Computed properties of CdMgHg2STe3 (Aem2)

CdMgHg2STe3 was modelled from CdZn3STe3 (Pmm2; itself made from ZnTe by substitution) by replacing Zn by Hg, then replacing 33.3% of the Hg by Mg in an ordered pattern, then rearranging the Mg and Hg atoms into a pattern of space group Aem2.

We optimised the atoms and lattice with plane-wave PBE in VASP, keeping the symmetry. We then ran the hybrid HSE06 (VASP) on the result. For comparison we relaxed it with the machine-learned potential PET-OMat-S.

Computing times, on virtual CPUs of a shared server
Method | k-points | One run
PBE (VASP) | 4×4×3 | 4.3 min on 2 CPUs
HSE06 (VASP) | 2×2×2 | 6.6 min on 8 CPUs
PET-OMat-S | n/a | under 1 s on 1 CPU
One run is the wall time to compute the 16-atom cell from scratch, at fixed geometry with those k-points, plus any analysis of its bands, orbitals and charges, which differs between methods.

Spin-orbit coupling is left out of the properties listed below, though the crystal holds Hg and Te. The formation energy's elemental references include the S8 molecule.

The crystal is orthorhombic (Aem2). Its primitive cell in POSCAR format:
CdMgHg2STe3
1.0
-4.5511 -6.4024 -0.0077
4.5511 -6.4024 -0.0077
0 -0.011 9.1333
S Mg Hg Cd Te
2 2 4 2 6
Direct
0.8748 0.8748 0.0026
0.3748 0.3748 0.006
0.7664 0.7664 0.2235
0.2664 0.2664 0.7852
0.2516 0.2516 0.2422
0.7516 0.7516 0.7665
0.7359 0.2359 0.0043
0.2359 0.7359 0.0043
0.7555 0.2555 0.5043
0.2555 0.7555 0.5043
0.3878 0.8689 0.2453
0.8689 0.3878 0.2453
0.873 0.873 0.497
0.373 0.373 0.5116
0.3689 0.8878 0.7633
0.8878 0.3689 0.7633

Method | Band gap (eV) | Formation energy (eV/atom) | Volume per atom (Å³) | Bulk modulus (GPa)
PBE | 0.14 | −0.418 | 33.27 | n/a
HSE06 | 0.86 | n/a | n/a | n/a
PET-OMat-S | n/a | −0.422 | 33.28 | 36

The PBE gap is so narrow that the bands may be crossed or inverted.

At 0 K, PET-OMat-S finds no imaginary vibration in a supercell of 64 atoms. In PBE another ordering, of space group Pmm2, lies 27 meV/atom lower.